Cubic K6Bi2SC4O16 from first principles

K6Bi2SC4O16 was built from Na6Bi2SC4O16 (Fd-3) by replacing Na by K.

r2SCAN: meta-GGA DFT (our DFT code), gave the structure
PBEsol: plane-wave DFT (our DFT code), relaxed for itself
MACE-MPA-0: machine-learned potential, relaxed for itself

Computing times, on virtual CPUs of a shared AMD EPYC server
Method | k-points | One run
r2SCAN (our DFT code) | 4×4×4 | 79 s on 4 CPUs
r2SCAN (VASP) | 4×4×4 | not given
PBEsol (our DFT code) | 4×4×4 | 88 s on 2 CPUs
TM (VASP) | 4×4×4 | not given
r2SCAN (our DFT code, second run) | 4×4×4 | 51 s on 4 CPUs
HSE06 (our DFT code) | 4×4×4 | 2.2 min on 16 CPUs
MACE-MPA-0 | n/a | 1 s on 1 CPU
One run is the wall time to compute the 58-atom cell from scratch, at fixed geometry with those k-points, plus any analysis of its bands, orbitals and charges, which differs between methods.

A machine-learned potential finds that this structure, once disturbed, distorts and gains at least 41 meV per atom. The formation energy's elemental references include diamond-cubic C and the S8 molecule. The density of states is a broadened average over interpolated bands, and can be 20% or more from the value at the Fermi level itself.

The crystal is cubic, Fd-3 (No. 203, origin choice 1), with a = 15.517 Å. Its sites are C 32e (0.1497, 0.1497, 0.3503); O 96g (0.0975, 0.2863, 0.1380), 32e (0.0553, 0.0553, 0.5553); K 48f (0, 0, 0.2884); S 8b (0, 0, 1/2); Bi 16c (0.1250, 0.1250, 0.1250).

Method | Formation energy (eV/atom) | Volume per atom (Å³) | Density of states within 0.4 eV of E_F (states/eV per atom) | Highest phonon at Γ (cm⁻¹)
r2SCAN | −1.612 | 16.10 | 0.19 | n/a
PBEsol | −1.572 | 16.00 | 0.20 | 1346
MACE-MPA-0 | −1.713 | 16.69 | n/a | 1295

It has no band gap in r2SCAN, and the states at the Fermi level are mainly Bi p. It has none in HSE06 either.

At 0 K, PBEsol finds it unstable, with imaginary vibration at the zone centre (down to 190i cm⁻¹).